Monoclinic Co3NiSe8 from first principles

The starting structure is a calculated one from the Alexandria database (agm005996832).

r2SCAN+rVV10: meta-GGA DFT (our DFT code), gave the structure
HSE06: hybrid DFT (our DFT code), at the r2SCAN+rVV10 geometry
rVV10: plane-wave DFT (our DFT code), relaxed for itself

Computing times, on virtual CPUs of a shared AMD EPYC server
Method | k-points | One run
r2SCAN+rVV10 (our DFT code) | 6×6×6 | 74 s on 2 CPUs
r2SCAN+rVV10 (VASP) | 6×6×6 | not given
rVV10 (our DFT code) | 6×6×6 | 1.8 min on 1 CPU
TM (VASP) | 6×6×6 | not given
r2SCAN (our DFT code) | 6×6×6 | 78 s on 1 CPU
HSE06 (our DFT code) | 6×6×6 | 74 s on 12 CPUs
PBEsol+DMFT (w2dynamics) | 6×6×6 | not given
One run is the wall time to compute the 12-atom cell from scratch, at fixed geometry with those k-points, plus any analysis of its bands, orbitals and charges, which differs between methods. DMFT's k-points and times are for primitive cells, which can have fewer atoms, and one run covers its bands and all the iterations of its loop.

The properties listed below are for a state with no moment on Co or Ni. HSE06 tends to make a metal's bands too wide and its moments too large, so a GGA is often nearer to measurement. The density of states is a broadened average over interpolated bands, and can be 20% or more from the value at the Fermi level itself.

data_Co3NiSe8
_symmetry_space_group_name_H-M 'C2/m'
_symmetry_Int_Tables_number 12
_cell_length_a 10.158
_cell_length_b 6.978
_cell_length_c 7.872
_cell_angle_alpha 90
_cell_angle_beta 129.95
_cell_angle_gamma 90
loop_
_atom_site_label
_atom_site_fract_x
_atom_site_fract_y
_atom_site_fract_z
Co1 0 0.5 0
Co2 0.25 0.25 0.5
Ni1 0 0 0
Se1 0.0474 0 0.338
Se2 0.5455 0 0.3351
Se3 0.2041 0.2523 0.1671

Formation energy (eV/atom): r2SCAN+rVV10 gives −0.333, rVV10 gives −0.269
Volume per atom (Å³): r2SCAN+rVV10 gives 17.82, rVV10 gives 18.82
Density of states within 0.4 eV of E_F (states/eV per atom): r2SCAN+rVV10 gives 0.51, HSE06 gives 0.32, rVV10 gives 0.68

It has no band gap in r2SCAN+rVV10, and the states at the Fermi level are mainly Se p and Co d. It has none in HSE06 either. Dynamical mean-field theory (PBEsol+DMFT in w2dynamics; U = 7.3 eV and J = 0.88 eV on Co d; U = 8.5 eV and J = 0.93 eV on Ni d; a static U of 3 eV on Se p) describes the paramagnet at 600 K. Such results depend on U and J, and some true Mott insulators stay metals. The paramagnet is a Fermi liquid. It has a mass enhancement of 1.1 and no large unscreened d moment.